Relaxed structures: NbP

The amount of S in strained NbP was varied, by putting it in place of one P atom in cells of 36, 20 and 8 atoms. In each cell the atoms and the lattice normal to the strained plane relaxed.

NbP (Fdd2), under +0.75% of biaxial strain in the (110) plane, relaxed in PBEsol (VASP):
{"group": "Fdd2", "cell": {"a": 4.676, "b": 4.726, "c": 11.386}, "sites": [["Nb", "8a", 0, 0, 0.5], ["P", "8a", 0, 0, 0.0827]]}

S substituting for P in NbP (Fdd2), under +0.75% of biaxial strain in the (110) plane, 5.56% S, relaxed in PBEsol (VASP):
36
Lattice="5.2548 2.1906 -7.0036 5.258 2.1827 7.0036 -2.5333 -8.7326 0.0042" pbc="T T T"
P 4.857 -1.81 -5.831
P 2.682 -3.996 -4.667
Nb 5.259 2.191 -4.669
P 5.757 -3.999 -3.496
Nb 3.988 -2.176 -3.5
P 3.957 0.37 -3.503
Nb 1.813 -4.366 -2.334
P 1.777 -1.825 -2.328
Nb 6.163 0.006 -2.332
P 6.125 2.549 -2.33
P 0.513 -6.189 -1.168
Nb 4.897 -4.361 -1.161
P 4.859 -1.817 -1.165
Nb 3.081 0.003 -1.169
P 9.207 2.555 -1.162
P -1.664 -8.37 -0.001
P 2.681 -3.998 -0.002
Nb 0.904 -2.181 0.003
Nb 7.071 -2.177 0.002
P 7.034 0.366 0.001
Nb 5.256 2.187 0.005
Nb -0.359 -6.547 1.169
P 5.775 -3.999 1.172
Nb 3.99 -2.182 1.17
P 3.945 0.358 1.165
Nb 8.334 2.19 1.171
Nb 1.816 -4.368 2.337
P 1.78 -1.825 2.337
Nb 6.162 0.005 2.336
S 6.123 2.546 2.335
Nb 4.896 -4.368 3.503
P 4.862 -1.824 3.501
Nb 3.084 -0.001 3.504
P 2.686 -4.004 4.672
Nb 5.257 2.183 4.664
Nb 3.993 -2.182 5.838

S substituting for P in NbP (Fdd2), under +0.75% of biaxial strain in the (110) plane, 10% S, relaxed in PBEsol (VASP):
20
Lattice="-0.9049 2.1753 7.0009 -2.724 6.5481 -2.3416 -6.1659 -0.0002 -4.6713" pbc="T T T"
P -7.115 4.725 -4.671
Nb -5.803 6.55 -3.511
P -6.206 2.539 -2.344
P -8.022 6.909 -2.347
P -3.132 2.547 -1.168
Nb -4.9 4.365 -1.173
P -4.933 6.912 -1.177
Nb -0.908 2.183 -0.008
S -7.113 4.72 -0.007
Nb -2.724 6.546 -0.007
Nb -3.987 2.18 1.164
P -4.021 4.721 1.163
Nb -5.805 6.539 1.159
P -6.2 2.532 2.333
Nb -1.814 4.361 2.335
P -3.123 2.527 3.495
Nb -4.892 4.359 3.497
P -4.933 6.903 3.493
Nb -0.907 2.18 4.666
Nb -2.72 6.538 4.662

S substituting for P in NbP (Fdd2), under +0.75% of biaxial strain in the (110) plane, 25% S, relaxed in PBEsol (VASP):
8
Lattice="-0.0019 0.0046 -4.6557 1.8154 -4.3639 0.0049 -5.2554 -2.189 2.3278" pbc="T T T"
P -0.402 -3.996 -3.487
Nb -2.175 -2.173 -3.491
S -4.397 -1.826 -2.328
Nb -0.001 0.002 -2.328
Nb -1.261 -4.37 -1.16
P -1.304 -1.827 -1.164
P -3.476 -4.005 0.002
Nb 0.906 -2.183 0.002
